Relaxed structures from a DFT study of C on Ce's site in CeO2 (Fm-3m)

They can include metastable forms and reference structures, such as a clean host or a free molecule. Learned potentials proposed many of the starting structures, and made any amorphous part.

A periodic cell (CCe38O78, charge +4), relaxed in r2SCAN:
117
Lattice="-8.1565 5.4377 8.1565 -8.1565 -8.1565 5.4377 8.1565 5.4377 8.1565" pbc="T T T"
C -0.37 -0.426 1.247
O -1.304 -1.366 1.258
O -0.794 0.769 1.415
Ce -2.809 -0.024 2.833
O -1.379 -1.39 4.026
O -1.41 1.376 4.012
O -4.069 -4.076 4.06
O -4.098 -1.351 4.105
O -4.108 1.355 4.091
O 1.349 1.348 4.156
Ce -5.418 -5.423 5.42
Ce -5.452 0.004 5.445
Ce -0.005 -0.001 5.416
Ce -2.711 2.734 5.403
Ce 2.731 2.724 5.444
Ce -2.733 -2.744 5.461
O -1.351 1.349 6.744
O -4.072 -4.082 6.792
O -6.825 -3.921 6.788
O -4.084 -1.363 6.792
O -1.352 -1.379 6.765
O -6.819 -1.231 6.801
O -4.059 1.358 6.813
O 1.352 1.353 6.808
O -6.781 1.533 6.775
O 4.269 4.049 6.8
O -4.294 4.058 6.774
O -1.402 4.065 6.781
O 1.428 4.071 6.798
O -6.474 -6.47 7.04
Ce -5.454 -2.685 8.13
Ce -2.68 -0.008 8.123
Ce -0.002 2.696 8.136
Ce -8.045 -5.401 8.182
Ce -8.174 0.036 8.161
Ce -5.343 2.631 8.159
Ce 2.765 5.421 8.151
O -7.314 4.591 9.425
O -9.471 -4.057 9.509
O -6.772 -4.059 9.52
O -4.093 -4.056 9.493
O -4.096 -1.356 9.497
O -1.383 -1.377 9.485
O -9.518 -1.348 9.5
O -6.817 -1.284 9.507
O -4.065 1.34 9.496
O 1.376 1.332 9.511
O -1.337 1.357 9.481
O -6.789 1.488 9.533
O -4.243 4.038 9.514
O 4.09 4.045 9.546
O -1.415 4.055 9.503
O 1.355 4.055 9.496
O -9.534 1.358 9.551
Ce -2.787 -2.699 10.739
Ce 0.093 -0.008 10.832
Ce 0.012 5.379 10.836
Ce -8.145 -2.708 10.872
Ce -10.867 -0.039 10.894
Ce -5.434 -0.01 10.873
Ce -2.719 2.695 10.859
Ce 2.694 2.704 10.892
Ce -5.409 5.54 10.889
Ce -8.169 2.595 10.996
O -6.79 4.034 12.128
O -1.168 -1.703 12.196
O -12.134 -1.394 12.227
O -9.457 -1.381 12.228
O -6.729 -1.391 12.23
O -4.006 -1.344 12.204
O -1.394 1.182 12.198
O -6.796 1.313 12.247
O -4.083 1.365 12.223
O 1.325 1.435 12.229
O -1.362 3.981 12.222
O -4.059 4.108 12.229
O 1.356 4.086 12.236
O -1.367 6.71 12.197
O -4.079 6.824 12.242
O 1.346 6.76 12.188
O -9.5 1.327 12.279
O -0.785 -3.082 12.507
Ce 0.003 8.037 13.421
Ce -10.871 -2.725 13.582
Ce -8.119 -0.053 13.621
Ce -2.765 0.046 13.562
Ce -5.433 2.733 13.575
Ce 0.002 2.713 13.579
Ce -2.732 5.399 13.572
O -12.097 -1.405 14.948
O -9.431 -1.385 14.936
O -6.68 -1.392 14.93
O -1.371 1.185 14.937
O -4.069 1.347 14.905
O -6.803 4.068 14.875
O -4.075 4.057 14.94
O -1.384 6.955 14.949
O -3.885 -1.37 14.957
O -9.509 1.338 14.989
O -6.786 1.349 14.965
O -1.359 4.093 14.95
O -4.096 6.763 14.955
Ce -10.872 -0.016 16.286
Ce -5.409 0.017 16.302
Ce -8.151 2.693 16.285
Ce -2.705 2.704 16.313
Ce -5.458 5.409 16.271
Ce -2.837 8.025 16.358
O -4.027 1.37 17.638
O -6.815 4.04 17.571
O -9.542 1.301 17.738
O -6.738 1.29 17.674
O -4.092 4.071 17.667
O -4.086 6.771 17.653
Ce -5.449 2.818 18.994
O -7.77 1.916 19.998
O -6.566 4.299 20.198

A periodic cell (CCe38O78, charge +1, atomic moments summing to 0.8 μB), relaxed in r2SCAN:
117
Lattice="-8.1565 5.4377 8.1565 -8.1565 -8.1565 5.4377 8.1565 5.4377 8.1565" pbc="T T T"
O -1.608 -1.684 1.677
Ce -2.75 -0.104 2.756
O -1.341 1.336 3.861
O -4.112 -4.111 4.086
O -4.087 -1.403 4.076
O -4.068 1.318 4.072
O 1.379 1.368 4.147
O -1.369 -1.362 4.22
Ce -5.462 -5.482 5.426
Ce -5.434 -0.018 5.434
Ce 0.005 -0.006 5.43
Ce -2.705 2.714 5.395
Ce -2.738 -2.753 5.479
Ce 2.739 2.717 5.465
O -1.355 1.356 6.705
O -6.688 3.944 6.684
O -4.087 -4.095 6.807
O -6.823 -4.043 6.78
O -6.81 -1.376 6.786
O -4.082 -1.368 6.786
O -6.791 1.29 6.789
O -4.068 1.353 6.771
O 1.367 1.36 6.823
O -4.017 4.062 6.782
O -1.319 4.067 6.784
O 1.41 4.084 6.794
O 4.159 4.071 6.768
O -6.688 -6.695 6.928
O -1.358 -1.366 6.869
O 6.824 4.629 7.348
Ce -5.458 -2.717 8.12
Ce -2.708 0.015 8.14
Ce -5.424 2.718 8.082
Ce 0.01 2.724 8.138
Ce -8.057 -5.432 8.165
Ce -8.156 -0.004 8.163
Ce -2.704 5.424 8.153
O -9.488 -4.101 9.509
O -6.782 -4.082 9.501
O -4.085 -4.058 9.493
O -9.529 -1.426 9.518
O -4.111 -1.358 9.485
O -6.815 -1.338 9.506
O -9.514 1.216 9.521
O -4.061 1.349 9.497
O -6.79 1.395 9.523
O -1.33 1.372 9.463
O 1.384 1.357 9.521
O -6.811 4.059 9.522
O -4.122 4.064 9.513
O -1.38 4.075 9.51
O 1.326 4.079 9.505
O 3.992 4.102 9.498
O -1.4 -1.347 9.57
Ce -2.818 -2.697 10.764
Ce -5.465 0.027 10.847
Ce 0.08 0.027 10.837
Ce -2.733 2.739 10.846
Ce -8.152 -2.724 10.872
Ce -10.892 -0.048 10.9
Ce -8.229 2.667 10.923
Ce 2.694 2.711 10.889
Ce 0.006 5.428 10.87
Ce -5.428 5.498 10.869
O -9.482 -1.373 12.239
O -6.766 -1.361 12.231
O -4.031 -1.325 12.204
O -6.829 1.345 12.236
O -1.416 1.338 12.201
O -4.125 1.4 12.22
O 1.309 1.417 12.231
O -6.801 4.072 12.182
O -4.07 4.119 12.24
O -1.363 4.067 12.231
O 1.35 4.093 12.234
O -1.327 6.778 12.238
O 1.381 6.813 12.236
O -12.187 -1.401 12.261
O -1.277 -1.387 12.295
O -9.551 1.335 12.281
O -4.052 6.828 12.259
C -1.253 -2.326 13.218
Ce -5.426 -2.707 13.584
Ce -8.142 -0.014 13.611
Ce -2.823 0.126 13.569
Ce -0.017 2.716 13.577
Ce -5.469 2.762 13.577
Ce -2.715 5.451 13.593
Ce 0.103 8.136 13.58
O -1.328 -1.911 14.425
O -6.747 -1.366 14.949
O -3.996 -1.309 14.949
O -1.389 1.221 14.941
O -6.804 1.362 14.94
O -4.098 1.402 14.929
O -6.803 4.081 14.911
O -12.171 -1.375 14.969
O -9.474 -1.363 14.962
O -9.519 1.348 15.028
O -4.077 4.089 14.955
O -1.366 4.091 14.954
O -4.072 6.784 14.982
O -1.35 6.976 14.97
Ce -10.862 -0.02 16.324
Ce -5.423 0.001 16.303
Ce -8.158 2.721 16.325
Ce -2.721 2.715 16.332
Ce -5.43 5.422 16.303
Ce -2.746 8.112 16.418
O -6.8 1.36 17.624
O -6.828 4.078 17.599
O -4.061 1.335 17.65
O -4.087 4.064 17.675
O -4.075 6.798 17.696
O -9.531 1.354 17.847
Ce -5.462 2.72 19.064
O -6.662 4.227 20.224

A periodic cell (CCe38O78, charge +3, atomic moments summing to 0.9 μB), relaxed in r2SCAN:
117
Lattice="-8.1565 5.4377 8.1565 -8.1565 -8.1565 5.4377 8.1565 5.4377 8.1565" pbc="T T T"
O -1.082 -1.082 1.071
Ce -2.753 0.102 2.749
O 1.354 1.346 3.807
O -1.346 -1.338 3.912
O -4.035 -4.037 4.067
O -4.079 -1.332 4.073
O -4.066 1.368 4.067
O -1.368 1.388 4.154
Ce -5.315 -5.32 5.415
Ce -2.682 -2.679 5.415
Ce -5.428 -0.038 5.437
Ce 0.001 0.008 5.415
Ce 2.72 2.72 5.397
Ce -2.716 2.729 5.472
O -7.773 -7.783 5.671
O -6.574 3.861 6.636
O -1.351 -1.346 6.69
O 1.359 1.355 6.672
O -6.793 -4.31 6.788
O -4.051 -4.052 6.766
O -6.798 -1.476 6.797
O -4.078 -1.358 6.79
O -6.813 1.239 6.795
O -4.083 1.364 6.781
O -1.354 1.368 6.819
O -3.981 4.103 6.821
O -1.302 4.095 6.805
O 1.44 4.076 6.785
O 4.229 4.051 6.766
Ce -2.738 0.019 8.114
Ce 0.019 2.734 8.126
Ce -8.284 -5.352 8.219
Ce -5.454 -2.733 8.157
Ce -8.151 0.009 8.166
Ce -5.421 2.707 8.172
Ce -2.724 5.439 8.168
O -1.376 -1.35 9.401
O -6.839 -4.075 9.529
O -4.112 -4.067 9.486
O -9.551 -4.033 9.528
O -6.794 -1.375 9.511
O -4.088 -1.353 9.5
O -9.515 -1.292 9.527
O -6.829 1.309 9.521
O -4.091 1.364 9.511
O -1.383 1.367 9.513
O 1.326 1.364 9.45
O -9.558 1.482 9.545
O 4.195 4.044 9.518
O -3.982 4.094 9.536
O -1.303 4.083 9.507
O 1.425 4.075 9.51
O -6.607 3.935 9.69
Ce -2.757 -2.615 10.824
Ce -0.108 0.051 10.816
Ce -8.151 -2.69 10.892
Ce -10.872 0.007 10.873
Ce -5.446 -0.002 10.876
Ce -8.059 2.686 10.923
Ce -2.701 2.725 10.877
Ce 2.718 2.722 10.857
Ce -5.364 5.317 10.95
Ce -0.005 5.421 10.864
O -1.553 -1.131 12.047
O -6.849 -1.357 12.243
O -4.157 -1.386 12.221
O -12.385 -1.326 12.219
O -9.59 -1.347 12.239
O 1.4 1.208 12.188
O -6.775 1.356 12.234
O -4.063 1.352 12.243
O -1.324 1.451 12.236
O 1.363 4.007 12.223
O -1.353 4.113 12.24
O -1.318 6.809 12.227
O 1.387 6.761 12.233
O -9.48 1.365 12.271
O -4.058 4.064 12.258
O -4.046 6.788 12.265
O -6.779 4.06 12.357
Ce -5.432 -2.72 13.58
Ce -8.178 -0.002 13.613
Ce -2.721 0.027 13.587
Ce -5.422 2.693 13.641
Ce -0.006 2.716 13.584
Ce -2.691 5.458 13.602
Ce 0.105 8.108 13.552
O -6.851 -1.368 14.947
O -4.143 -1.382 14.94
O -6.805 1.351 14.931
O -9.615 -1.351 14.965
O -12.458 -1.344 14.969
O -9.516 1.368 15.029
O -4.079 1.357 14.974
O -1.358 1.487 14.96
O -4.081 4.083 14.962
O -1.354 4.18 14.954
O -4.108 6.778 14.98
O -1.376 6.967 14.955
O -1.505 -1.155 15.097
O -6.807 4.07 15.075
O -0.96 9.928 15.172
Ce -10.874 0.013 16.349
Ce -5.445 -0.017 16.284
Ce -8.168 2.706 16.329
Ce -2.734 2.767 16.311
Ce -5.47 5.405 16.333
Ce -2.829 8.056 16.311
C -0.607 10.269 16.318
O -6.808 1.334 17.597
O -4.097 1.347 17.686
O -4.075 4.055 17.666
O -4.119 6.763 17.673
O -9.538 1.36 17.82
O -6.809 4.063 17.893
Ce -5.396 2.604 18.996
O -7.216 3.657 20.876

A periodic cell (CCe19O40, charge +2), relaxed in r2SCAN:
60
Lattice="-2.7188 5.4377 8.1565 8.1565 5.4377 2.7188 -8.1565 5.4377 -2.7188" pbc="T T T"
O -4.084 4.017 -1.352
O -6.476 7.081 -1.125
Ce -2.689 8.091 -0.095
Ce -2.658 2.692 0.034
Ce -5.369 5.506 -0.012
O -1.402 9.835 0.957
O 1.178 9.772 1.114
O -4.004 4.069 1.307
O 1.383 4.202 1.312
O -1.28 6.894 1.291
O -1.312 4.025 1.446
O -6.762 6.805 1.446
O -4.031 6.769 1.396
O 1.479 6.898 1.363
O -4.021 9.462 1.386
Ce 0.061 8.172 2.644
Ce 0.15 2.74 2.747
Ce -2.656 5.414 2.729
Ce 2.811 5.412 2.7
Ce -5.375 8.127 2.737
Ce -2.72 10.837 2.732
C 7.344 5.542 3.118
O -1.252 6.801 3.929
O -1.316 9.479 3.941
O 1.414 9.525 3.941
O 1.441 6.83 4.028
O -4.056 12.177 4.031
O -1.343 12.209 4.026
O 1.464 4.104 4.053
O 7.177 6.547 4.094
O 4.223 6.779 4.063
O -6.924 9.473 4.058
O -4.064 9.477 4.085
O -1.291 4.094 4.317
O -3.969 6.743 4.252
Ce -2.748 13.457 5.322
Ce 0.119 5.559 5.352
Ce -2.561 8.149 5.385
Ce 2.772 8.169 5.378
Ce -5.423 10.793 5.418
Ce 0.069 10.899 5.412
O -10.315 10.591 5.516
O -1.157 6.975 6.571
O 1.416 9.478 6.738
O 4.15 9.485 6.661
O -1.323 9.656 6.72
O -6.661 12.169 6.743
O 1.466 6.754 6.761
O -4.029 9.202 6.819
O -3.984 11.948 6.751
O 1.458 12.173 6.819
O -1.266 12.449 6.779
Ce 0.036 8.135 8.111
Ce 2.813 10.723 8.167
Ce -2.654 10.869 8.15
Ce 0.177 13.479 8.181
O 3.95 9.095 9.217
O 1.359 9.485 9.513
O 1.509 12.204 9.491
O 4.113 11.503 10.122

A periodic cell (CCe38O78, charge +4), relaxed in r2SCAN:
117
Lattice="-8.1565 5.4377 8.1565 -8.1565 -8.1565 5.4377 8.1565 5.4377 8.1565" pbc="T T T"
O -1.433 -1.536 1.599
Ce -2.732 -0.183 2.862
O -1.328 1.364 3.909
O 1.416 1.439 4.011
O -4.055 -4.068 4.115
O -4.086 -1.409 4.143
O -4.104 1.336 4.089
O -1.331 -1.374 4.228
Ce -5.3 -5.264 5.446
Ce -5.456 -0.02 5.438
Ce 0.032 0.023 5.439
Ce -2.7 2.704 5.408
Ce -2.68 -2.708 5.519
Ce 2.76 2.767 5.481
O -7.235 -7.156 6.665
O -1.331 1.369 6.708
O -6.735 -4.166 6.836
O -4.031 -4.033 6.836
O -6.789 -1.394 6.802
O -4.063 -1.345 6.837
O -1.319 -1.344 6.845
O -4.035 1.348 6.779
O -6.751 1.352 6.8
O 1.38 1.374 6.763
O -4.092 4.067 6.758
O -1.393 4.094 6.796
O 1.34 4.091 6.802
O 4.032 4.13 6.844
O -6.84 4.103 6.898
Ce -5.317 2.585 8.102
Ce -0.014 2.742 8.129
Ce 2.69 5.415 8.133
Ce -5.396 -2.667 8.214
Ce -8.151 -0.003 8.169
Ce -2.69 -0.022 8.157
O -7.217 4.599 8.197
Ce -8.119 -5.303 8.272
O -9.494 -4.075 9.522
O -6.799 -3.999 9.543
O -9.509 -1.386 9.511
O -6.785 -1.258 9.531
O -4.061 -1.343 9.541
O -1.321 -1.349 9.486
O -9.497 1.276 9.543
O -4.05 1.361 9.477
O -1.362 1.385 9.483
O 1.342 1.377 9.481
O -6.773 1.581 9.533
O -4.282 4.103 9.524
O -1.465 4.112 9.497
O 1.28 4.092 9.506
O -4.055 -4.064 9.551
O 3.986 4.048 9.572
Ce -0.075 0.051 10.828
Ce 2.693 2.708 10.849
Ce -2.725 2.79 10.842
Ce -8.179 -2.672 10.913
Ce -10.874 -0.008 10.86
Ce -5.454 0.032 10.883
Ce -0.007 5.446 10.886
Ce -2.676 -2.687 10.96
Ce -8.258 2.646 10.956
Ce -5.313 5.493 11.031
O -1.444 -1.128 12.09
O -6.771 4.121 12.069
O -12.318 -1.337 12.221
O -4.175 -1.275 12.223
O 1.384 1.268 12.238
O -4.101 1.457 12.165
O -1.351 1.509 12.187
O 1.357 4.043 12.233
O -1.34 4.138 12.236
O 1.326 6.786 12.236
O -9.576 -1.359 12.258
O -6.859 -1.355 12.254
O -9.526 1.342 12.266
O -6.818 1.361 12.307
O -4.053 4.133 12.263
O -4.047 6.813 12.274
O -1.377 6.83 12.258
Ce -2.741 0.152 13.412
Ce -10.907 -2.7 13.578
Ce -8.149 0 13.636
Ce -5.45 2.731 13.617
Ce 0.026 2.722 13.585
Ce -2.688 5.44 13.643
Ce -0.099 8.131 13.606
C -15.303 -2.208 13.658
O -2.607 -1.896 14.414
O -1.486 9.375 14.847
O -3.882 -1.388 14.93
O -1.322 1.19 14.941
O -4.097 1.38 14.906
O -6.778 4.101 14.93
O -12.351 -1.309 14.977
O -9.529 -1.347 14.967
O -6.687 -1.339 14.976
O -9.487 1.371 14.98
O -6.787 1.373 15.044
O -1.338 3.993 14.95
O -4.067 4.092 14.961
O -1.324 6.725 14.989
O -4.055 6.834 14.982
Ce -2.708 2.711 16.276
Ce -5.412 5.477 16.31
Ce -10.843 0.043 16.356
Ce -5.465 0.026 16.381
Ce -8.138 2.733 16.35
Ce -2.677 8.216 16.351
O -4.045 1.354 17.638
O -4.049 4.051 17.648
O -9.476 1.384 17.654
O -4.082 6.778 17.703
O -6.731 1.34 17.797
O -6.75 4.092 17.797
Ce -5.338 2.723 18.945
O -6.888 3.859 20.757

A periodic cell (CCe19O40, charge +4), relaxed in HSE06:
60
Lattice="-2.7188 5.4377 8.1565 8.1565 5.4377 2.7188 -8.1565 5.4377 -2.7188" pbc="T T T"
O -4.267 4.022 -1.315
O -6.462 7.164 -1.125
Ce -2.824 2.83 -0.008
Ce -5.473 5.53 0.018
Ce -2.807 7.982 0.005
O -1.34 3.863 1.341
O 1.436 4.302 1.318
O -1.37 6.67 1.348
O -4.098 6.789 1.329
O -1.279 9.455 1.255
O 0.837 10.015 1.293
C -0.374 10.412 1.261
O -4.053 4.091 1.379
O -6.821 6.758 1.436
O 1.4 6.982 1.371
O -4.02 9.477 1.357
O -0.806 11.587 1.434
Ce 0.157 2.773 2.726
Ce -2.689 5.36 2.744
Ce 2.81 5.401 2.712
Ce -5.438 8.146 2.71
Ce 0.027 8.009 2.798
Ce -2.835 10.798 2.781
O 1.473 4.061 4.048
O -1.338 6.739 4.019
O -4.066 6.765 4.027
O -1.394 9.438 4.027
O 1.36 9.446 3.97
O -4.082 12.159 4.036
O -1.404 12.175 3.989
O -1.251 4.019 4.077
O 1.391 6.741 4.094
O 4.215 6.794 4.052
O -7.027 9.505 4.083
O -4.16 9.496 4.068
Ce -2.671 13.459 5.252
Ce -0.01 5.526 5.446
Ce -2.637 8.137 5.421
Ce 2.713 8.146 5.415
Ce -5.486 10.864 5.416
Ce -0.02 10.859 5.377
O -2.351 4.654 6.334
O -1.118 7.089 6.594
O -3.868 6.424 6.711
O 1.334 9.524 6.702
O -1.306 12.404 6.743
O 1.446 6.783 6.804
O -4.191 9.424 6.779
O 4.059 9.437 6.83
O -1.442 9.681 6.751
O -6.697 12.133 6.798
O 1.382 12.212 6.807
O -4.046 12.351 6.769
Ce 2.691 10.871 8.003
Ce 0.028 8.181 8.121
Ce -2.706 10.892 8.127
Ce 0.104 13.465 8.155
O 1.588 9.454 9.482
O 1.442 12.217 9.465
O 4.672 10.527 9.744

A periodic cell (CCe19O40, charge +3, net moment 1 μB), relaxed in HSE06:
60
Lattice="-2.7188 5.4377 8.1565 8.1565 5.4377 2.7188 -8.1565 5.4377 -2.7188" pbc="T T T"
O -7.774 5.783 -2.44
O -4.294 6.818 -1.328
Ce -2.654 2.765 -0.004
Ce 0.017 5.466 0.015
Ce -2.859 8.03 0.043
C -0.633 10.262 0.029
Ce -5.376 5.265 0.091
O -6.834 6.744 1.061
O -1.103 9.794 1.078
O 1.442 3.839 1.342
O -1.324 4.245 1.336
O 1.342 6.629 1.407
O -4.083 6.743 1.355
O -3.979 9.487 1.362
O -4.056 4.061 1.457
O -1.388 6.972 1.5
O 1.581 9.274 1.584
Ce -0.087 2.791 2.742
Ce 2.787 5.461 2.722
Ce -5.418 8.197 2.683
Ce -2.742 11.029 2.745
Ce -2.679 5.492 2.784
Ce 0.125 8.084 2.823
O -9.27 9.306 3.916
O -1.352 9.579 3.898
O -1.323 4.104 4.013
O -4.05 6.886 3.979
O 1.395 4.079 4.1
O 1.419 6.769 4.091
O 4.063 6.778 4.065
O -6.69 9.581 4.106
O -4.071 9.601 4.06
O -4.082 12.289 4.084
O 1.378 9.472 4.209
O -1.369 12.284 4.179
O 6.671 7.048 4.257
O -1.308 6.809 4.353
Ce -2.796 8.316 5.335
Ce 0.102 5.335 5.417
Ce 0 10.875 5.387
Ce 2.761 8.173 5.492
Ce -5.455 10.912 5.453
Ce -2.611 13.608 5.46
O -4.224 7.134 6.596
O -1.27 9.348 6.695
O 1.389 12.301 6.68
O 1.255 6.872 6.802
O -6.674 9.548 6.831
O 1.427 9.633 6.83
O -3.997 9.752 6.762
O -1.372 12.116 6.84
O -4.158 12.475 6.841
O 4.139 9.592 6.982
O -1.794 6.334 7.396
Ce 0.205 8.369 8.135
Ce 2.752 11.079 8.098
Ce 0.017 13.6 8.17
O 1.556 9.546 9.505
O 1.318 12.241 9.482
O 4.471 9.966 9.76

A periodic cell (CCe19O40, charge +2), relaxed in HSE06:
60
Lattice="-2.7188 5.4377 8.1565 8.1565 5.4377 2.7188 -8.1565 5.4377 -2.7188" pbc="T T T"
O -3.945 4.097 -1.309
O -4.304 6.807 -1.318
C -0.531 10.38 -0.137
Ce -2.672 2.759 0.026
Ce 0.012 5.463 0.028
Ce -2.845 8.062 0.043
Ce -5.379 5.273 0.099
O -1.03 9.909 0.925
O -6.83 6.751 1.063
O 3.988 6.776 1.343
O 1.427 3.824 1.354
O -1.332 4.274 1.371
O 1.32 6.617 1.434
O -4.081 6.762 1.371
O -3.966 9.493 1.392
O -4.054 4.066 1.45
O -1.399 7.014 1.483
O 1.602 9.262 1.624
Ce -5.413 8.205 2.718
Ce -0.088 2.8 2.778
Ce -2.686 5.503 2.79
Ce 2.764 5.455 2.754
Ce 0.121 8.1 2.829
Ce -2.711 11.011 2.752
O -9.256 9.24 3.924
O -1.334 9.585 3.874
O -4.051 6.847 4.01
O -1.349 4.115 4.05
O 1.385 4.082 4.137
O 1.406 6.78 4.113
O 4.058 6.774 4.075
O -6.698 9.579 4.137
O -4.066 9.553 4.101
O -4.059 12.251 4.091
O 1.385 9.484 4.238
O -1.356 12.283 4.213
O -1.311 6.82 4.302
O 6.651 7.084 4.321
Ce -2.79 8.224 5.423
Ce -0.003 10.866 5.405
Ce 0.032 5.356 5.502
Ce 2.761 8.162 5.508
Ce -5.436 10.885 5.462
Ce -2.63 13.604 5.473
O -4.316 7.132 6.603
O -1.274 9.374 6.691
O 1.387 12.289 6.694
O 1.305 6.867 6.818
O -3.988 9.719 6.802
O -4.168 12.452 6.838
O 4.098 9.548 6.94
O 1.391 9.602 6.862
O -1.38 12.097 6.871
O -1.654 6.471 7.089
Ce 0.146 8.299 8.129
Ce 2.729 11.034 8.119
O -2.289 5.85 8.203
Ce 0.012 13.585 8.195
O 1.533 9.521 9.525
O 4.501 9.989 9.608

A periodic cell (CCe19O40, charge +1, net moment 1 μB), relaxed in HSE06:
60
Lattice="-2.7188 5.4377 8.1565 8.1565 5.4377 2.7188 -8.1565 5.4377 -2.7188" pbc="T T T"
O -4.184 4.074 -1.299
O -4.015 6.757 -1.318
O -6.657 6.99 -1.199
Ce -2.87 2.879 0.005
Ce -5.461 5.551 0.024
Ce -2.742 8.118 0.086
O -1.369 3.807 1.335
O -1.368 6.546 1.335
O 1.368 6.895 1.328
O -4.153 9.589 1.33
O -4.087 4.156 1.439
O 1.369 4.207 1.386
O -6.78 6.782 1.434
O -4.077 6.868 1.401
O 1.325 9.555 1.352
O -1.608 9.126 1.681
C 6.842 5.863 2.339
Ce 0.124 2.781 2.738
Ce 2.734 5.481 2.698
Ce -0.043 8.087 2.745
Ce -2.755 10.75 2.737
Ce -2.728 5.414 2.774
Ce -5.432 8.177 2.753
O 6.763 6.246 3.543
O -9.378 9.322 3.922
O -1.337 12.236 3.872
O -1.359 4.112 4.022
O -1.392 6.802 4.04
O 1.376 9.478 3.997
O 1.35 4.051 4.097
O -4.116 6.748 4.128
O 1.374 6.765 4.097
O 4.111 6.885 4.084
O -6.727 9.543 4.122
O -4.017 9.464 4.056
O -4.039 12.154 4.07
O -1.331 9.52 4.204
Ce -2.586 13.523 5.344
Ce 2.717 8.124 5.438
Ce 0.014 10.844 5.392
Ce -5.424 10.928 5.442
Ce -0.019 5.431 5.491
Ce -2.606 8.162 5.455
O -1.197 6.918 6.647
O 1.345 9.539 6.716
O -1.353 12.134 6.695
O 1.433 6.817 6.837
O -4.143 9.617 6.789
O 1.337 12.244 6.796
O -4.037 12.497 6.794
O -4.041 6.81 6.875
O -1.396 9.5 6.862
O 4.059 9.456 6.969
Ce 2.598 10.873 8.042
Ce -2.709 10.87 8.142
Ce -0.022 13.605 8.064
Ce -0.019 8.124 8.161
O 1.412 9.488 9.451
O 1.388 12.228 9.494
O 4.042 10.115 10.055

A periodic cell (CCe19O40), relaxed in HSE06:
60
Lattice="-2.7188 5.4377 8.1565 8.1565 5.4377 2.7188 -8.1565 5.4377 -2.7188" pbc="T T T"
O -4.076 4.103 -1.335
O -4.044 6.756 -1.332
O -6.679 6.973 -1.206
Ce -2.844 2.868 0.004
Ce -5.519 5.454 -0.026
Ce -2.763 8.091 0.099
O -1.361 3.802 1.328
O -1.388 6.534 1.305
O 1.347 6.801 1.3
O -4.173 9.571 1.338
O -4.091 4.125 1.416
O 1.382 4.168 1.386
O -6.79 6.787 1.432
O -4.083 6.849 1.415
O 4.099 6.812 1.37
O 1.465 9.409 1.483
O -1.629 9.114 1.685
C 6.855 5.848 2.335
Ce 0.134 2.771 2.737
Ce 2.741 5.47 2.702
Ce 0.053 8.15 2.695
Ce -2.758 10.74 2.734
Ce -2.722 5.436 2.764
Ce -5.447 8.164 2.761
O 6.778 6.234 3.54
O -9.386 9.336 3.888
O -1.338 12.25 3.866
O -1.361 4.125 4.006
O -1.374 6.821 4.022
O 1.347 4.057 4.099
O -4.112 6.751 4.133
O 1.413 6.783 4.073
O 4.142 6.868 4.097
O -4.023 9.463 4.053
O 1.357 9.5 4.109
O -6.738 9.564 4.117
O -4.034 12.156 4.069
O -1.334 9.55 4.199
Ce -2.584 13.53 5.342
Ce -2.584 8.166 5.433
Ce -5.417 10.926 5.444
Ce 0.017 10.86 5.418
Ce -0.018 5.44 5.47
Ce 2.729 8.122 5.453
O -1.191 6.919 6.639
O -1.373 12.148 6.696
O 1.439 6.826 6.826
O 1.353 9.546 6.766
O -4.096 9.603 6.776
O 1.337 12.25 6.815
O -4.057 12.498 6.785
O -4.026 6.796 6.871
O -1.366 9.504 6.855
O 4.055 9.463 6.963
Ce -2.705 10.858 8.132
Ce 2.585 10.883 8.05
Ce -0.075 13.67 8.15
Ce -0.012 8.12 8.179
O 1.414 9.498 9.477
O 4.048 10.101 10.053

A periodic cell (CCe19O40, charge -2), relaxed in HSE06:
60
Lattice="-2.7188 5.4377 8.1565 8.1565 5.4377 2.7188 -8.1565 5.4377 -2.7188" pbc="T T T"
O -6.654 6.962 -1.202
Ce -2.884 2.92 -0.027
Ce -5.501 5.496 -0.03
Ce -2.678 8.226 0
O -4.125 4.158 1.288
O -1.338 6.668 1.309
O 1.369 6.774 1.315
O -1.425 3.962 1.354
O 1.314 4.132 1.398
O 3.997 4.135 1.375
O -6.795 6.813 1.426
O -4.064 6.869 1.45
O -4.149 9.577 1.362
O 1.505 9.389 1.52
O -1.525 9.225 1.634
Ce 0.083 2.758 2.738
Ce -2.706 5.469 2.721
Ce 2.732 5.479 2.717
C 6.558 5.952 2.71
Ce 0.049 8.166 2.702
Ce -2.731 10.785 2.702
Ce -5.424 8.148 2.768
O 6.869 6.583 3.794
O -9.361 9.382 3.927
O -1.331 12.243 3.91
O -1.357 4.121 4.031
O -1.358 6.81 4.013
O -4.017 9.509 4.045
O 1.35 4.065 4.089
O 1.399 6.8 4.073
O 4.106 6.892 4.102
O -6.719 9.516 4.084
O -4.051 12.222 4.072
O -1.336 9.541 4.204
O 1.349 9.541 4.154
O -4.067 6.791 4.259
Ce 2.718 8.158 5.448
Ce -5.39 10.91 5.424
Ce -2.683 13.592 5.397
Ce -0.017 5.425 5.47
Ce -2.594 8.153 5.45
Ce 0.021 10.886 5.455
O -1.183 6.943 6.636
O 4.084 9.536 6.66
O -1.355 12.205 6.736
O 1.43 6.781 6.817
O -4.095 9.39 6.768
O 1.375 9.494 6.839
O -6.779 9.625 6.763
O -4.024 12.102 6.794
O 1.369 12.207 6.81
O -6.725 12.29 6.813
O -1.352 9.541 6.863
O -3.997 6.582 7.063
Ce -2.722 10.853 8.15
Ce -0.049 13.646 8.132
Ce -0.011 8.122 8.18
Ce 2.695 10.787 8.174
O 3.907 9.211 9.218
O 1.375 12.333 9.517
